Relaxed structures: In2S3

In In2S3, one In atom in 12 was replaced by Y, Re or Ir. All runs used one cell of 30 atoms, in which the atoms and the lattice relaxed.

Y substituting for In in In2S3 (R-3c), 1 in 12, relaxed in r2SCAN:
30
Lattice="-6.625 0 0 3.3125 -5.7374 0 0 0 17.8201" pbc="T T T"
In -3.312 -1.912 0.416
S -0.991 -5.538 1.488
S 1.979 -3.827 1.488
S -0.988 -2.11 1.488
In 0 0 2.588
In 0 -3.825 3.347
S -2.323 -4.017 4.432
S -5.63 -1.717 4.432
S -1.984 -0.004 4.432
In -3.312 -1.912 5.541
In 0 0 6.284
S -4.311 -3.637 7.381
S -1.319 -1.915 7.381
S -4.307 -0.185 7.381
In 0 -3.825 8.527
In -3.312 -1.912 9.212
S 0.928 -5.557 10.35
S -1.964 -3.762 10.35
S 1.036 -2.155 10.35
Y 0 0 11.544
In 0 -3.825 12.239
S -1.282 -5.724 13.426
S 2.286 -3.985 13.426
S -1.004 -1.765 13.426
In -3.312 -1.912 14.547
In 0 0 15.259
S -2.333 -3.639 16.372
S -5.297 -1.898 16.372
S -2.308 -0.201 16.372
In 0 -3.825 17.452

Y substituting for In in In2S3 (R-3c), 1 in 12, relaxed in PBEsol:
30
Lattice="-6.595 0 0 3.2975 -5.7114 0 0 0 17.6871" pbc="T T T"
In -3.297 -1.904 0.426
S -0.979 -5.499 1.476
S 1.955 -3.81 1.476
S -0.975 -2.114 1.476
In 0 0 2.551
In 0 -3.808 3.337
S -2.321 -4.012 4.4
S -5.611 -1.695 4.4
S -1.96 -0.004 4.4
In -3.297 -1.904 5.487
In 0 0 6.253
S -4.286 -3.608 7.328
S -1.328 -1.908 7.328
S -4.279 -0.196 7.328
In 0 -3.808 8.454
In -3.297 -1.904 9.161
S 0.92 -5.522 10.279
S -1.944 -3.747 10.279
S 1.024 -2.154 10.279
Y 0 0 11.438
In 0 -3.808 12.165
S -1.296 -5.7 13.321
S 2.287 -3.983 13.321
S -0.991 -1.739 13.321
In -3.297 -1.904 14.42
In 0 0 15.156
S -2.33 -3.609 16.248
S -5.258 -1.889 16.248
S -2.305 -0.213 16.248
In 0 -3.808 17.303

Y substituting for In in In2S3 (R-3c), 1 in 12, relaxed in r2SCAN+D3(BJ)-ATM:
30
Lattice="-6.6043 0 0 3.3022 -5.7195 0 0 0 17.7464" pbc="T T T"
In -3.302 -1.906 0.416
S -0.989 -5.521 1.482
S 1.974 -3.815 1.482
S -0.985 -2.103 1.482
In 0 0 2.575
In 0 -3.813 3.333
S -2.316 -4.004 4.414
S -5.612 -1.712 4.414
S -1.979 -0.004 4.414
In -3.302 -1.906 5.517
In 0 0 6.258
S -4.299 -3.627 7.35
S -1.314 -1.909 7.35
S -4.294 -0.183 7.35
In 0 -3.813 8.49
In -3.302 -1.906 9.173
S 0.926 -5.541 10.308
S -1.959 -3.751 10.308
S 1.034 -2.147 10.308
Y 0 0 11.497
In 0 -3.813 12.187
S -1.276 -5.706 13.372
S 2.277 -3.972 13.372
S -1.001 -1.762 13.372
In -3.302 -1.906 14.488
In 0 0 15.195
S -2.326 -3.629 16.305
S -5.282 -1.891 16.305
S -2.299 -0.2 16.305
In 0 -3.813 17.377

Re substituting for In in In2S3 (R-3c), 1 in 12, relaxed in r2SCAN:
30
Lattice="-6.5806 0 0 3.2903 -5.699 0 0 0 17.5443" pbc="T T T"
In -3.29 -1.9 0.308
S -0.992 -5.516 1.44
S 1.982 -3.8 1.44
S -0.99 -2.082 1.44
In 0 0 2.578
In 0 -3.799 3.299
S 1.317 -5.693 4.417
S -2.299 -3.993 4.417
S 0.981 -1.712 4.417
In -3.29 -1.9 5.525
In 0 0 6.284
S -4.26 -3.595 7.387
S -1.338 -1.892 7.387
S -4.273 -0.212 7.387
In 0 -3.799 8.416
In -3.29 -1.9 9.294
S 1.225 -5.505 10.317
S -2.089 -4.007 10.317
S 0.865 -1.886 10.317
Re 0 0 11.402
In 0 -3.799 12.03
S -4.218 -4.089 13.037
S -0.931 -1.609 13.037
S -4.722 -0.002 13.037
In -3.29 -1.9 14.066
In 0 0 15.041
S -2.27 -3.57 15.986
S -5.247 -1.948 15.986
S -2.354 -0.181 15.986
In 0 -3.799 17.171

Re substituting for In in In2S3 (R-3c), 1 in 12, relaxed in PBEsol:
30
Lattice="-6.5553 0 0 3.2777 -5.6771 0 0 0 17.401" pbc="T T T"
In -3.278 -1.892 0.316
S -0.981 -5.482 1.428
S 1.96 -3.786 1.428
S -0.979 -2.087 1.428
In 0 0 2.543
In 0 -3.785 3.288
S 1.328 -5.669 4.387
S -2.296 -3.993 4.387
S 0.968 -1.692 4.387
In -3.278 -1.892 5.465
In 0 0 6.258
S -4.231 -3.566 7.336
S -1.352 -1.881 7.336
S -4.25 -0.23 7.336
In 0 -3.785 8.33
In -3.278 -1.892 9.245
S 1.23 -5.47 10.228
S -2.074 -4.007 10.228
S 0.845 -1.877 10.228
Re 0 0 11.309
In 0 -3.785 11.936
S -1.453 -5.669 12.929
S 2.358 -4.1 12.929
S -0.906 -1.584 12.929
In -3.278 -1.892 13.906
In 0 0 14.955
S -2.265 -3.534 15.844
S -5.206 -1.948 15.844
S -2.362 -0.194 15.844
In 0 -3.785 17.012

Re substituting for In in In2S3 (R-3c), 1 in 12, relaxed in r2SCAN+D3(BJ)-ATM:
30
Lattice="-6.5606 0 0 3.2803 -5.6817 0 0 0 17.4643" pbc="T T T"
In -3.28 -1.894 0.306
S -0.99 -5.5 1.433
S 1.978 -3.789 1.433
S -0.988 -2.074 1.433
In 0 0 2.567
In 0 -3.788 3.286
S 1.312 -5.676 4.398
S -2.291 -3.98 4.398
S 0.979 -1.707 4.398
In -3.28 -1.894 5.502
In 0 0 6.259
S -4.247 -3.584 7.356
S -1.333 -1.886 7.356
S -4.261 -0.211 7.356
In 0 -3.788 8.38
In -3.28 -1.894 9.257
S 1.217 -5.487 10.265
S -2.08 -3.992 10.265
S 0.863 -1.884 10.265
Re 0 0 11.349
In 0 -3.788 11.975
S -4.207 -4.075 12.978
S -0.929 -1.606 12.978
S -4.706 -0.001 12.978
In -3.28 -1.894 13.997
In 0 0 14.976
S -2.261 -3.559 15.91
S -5.231 -1.944 15.91
S -2.348 -0.179 15.91
In 0 -3.788 17.091

Ir substituting for In in In2S3 (R-3c), 1 in 12, relaxed in r2SCAN:
30
Lattice="-6.5548 0 0 3.2774 -5.6767 0 0 0 17.5394" pbc="T T T"
In -3.277 -1.892 0.294
S -0.991 -5.495 1.436
S 1.977 -3.787 1.436
S -0.986 -2.071 1.436
In 0 0 2.588
In 0 -3.784 3.299
S 1.314 -5.67 4.417
S -2.29 -3.98 4.417
S 0.976 -1.703 4.417
In -3.277 -1.892 5.528
In 0 0 6.307
S -4.255 -3.572 7.381
S -1.334 -1.899 7.381
S -4.243 -0.206 7.381
In 0 -3.784 8.442
In -3.277 -1.892 9.311
S 1.189 -5.49 10.305
S -2.072 -3.961 10.305
S 0.883 -1.902 10.305
Ir 0 0 11.501
In 0 -3.784 11.947
S -1.433 -5.656 13.037
S 2.337 -4.09 13.037
S -0.904 -1.608 13.037
In -3.277 -1.892 14.028
In 0 0 15.039
S -2.255 -3.546 15.97
S -5.221 -1.95 15.97
S -2.356 -0.18 15.97
In 0 -3.784 17.168

Ir substituting for In in In2S3 (R-3c), 1 in 12, relaxed in PBEsol:
30
Lattice="-6.5276 0 0 3.2638 -5.6531 0 0 0 17.4009" pbc="T T T"
In -3.264 -1.884 0.3
S -0.979 -5.461 1.424
S 1.955 -3.77 1.424
S -0.976 -2.075 1.424
In 0 0 2.553
In 0 -3.769 3.289
S 1.327 -5.643 4.389
S -2.287 -3.98 4.389
S 0.96 -1.683 4.389
In -3.264 -1.884 5.464
In 0 0 6.286
S -4.227 -3.539 7.331
S -1.349 -1.891 7.331
S -4.216 -0.223 7.331
In 0 -3.769 8.361
In -3.264 -1.884 9.264
S 1.197 -5.457 10.224
S -2.06 -3.961 10.224
S 0.864 -1.888 10.224
Ir 0 0 11.4
In 0 -3.769 11.858
S -1.45 -5.624 12.933
S 2.332 -4.097 12.933
S -0.882 -1.585 12.933
In -3.264 -1.884 13.869
In 0 0 14.955
S -2.249 -3.509 15.832
S -5.178 -1.95 15.832
S -2.364 -0.193 15.832
In 0 -3.769 17.014

Ir substituting for In in In2S3 (R-3c), 1 in 12, relaxed in r2SCAN+D3(BJ)-ATM:
30
Lattice="-6.5357 0 0 3.2679 -5.6601 0 0 0 17.4646" pbc="T T T"
In -3.268 -1.887 0.292
S -0.989 -5.48 1.429
S 1.973 -3.776 1.429
S -0.984 -2.063 1.429
In 0 0 2.577
In 0 -3.773 3.286
S 1.31 -5.653 4.399
S -2.283 -3.968 4.399
S 0.973 -1.699 4.399
In -3.268 -1.887 5.504
In 0 0 6.284
S -4.243 -3.562 7.351
S -1.33 -1.894 7.351
S -4.231 -0.205 7.351
In 0 -3.773 8.407
In -3.268 -1.887 9.275
S 1.185 -5.474 10.259
S -2.065 -3.949 10.259
S 0.881 -1.897 10.259
Ir 0 0 11.449
In 0 -3.773 11.9
S -1.426 -5.639 12.983
S 2.328 -4.076 12.983
S -0.902 -1.606 12.983
In -3.268 -1.887 13.963
In 0 0 14.979
S -2.247 -3.535 15.899
S -5.206 -1.947 15.899
S -2.351 -0.179 15.899
In 0 -3.773 17.094
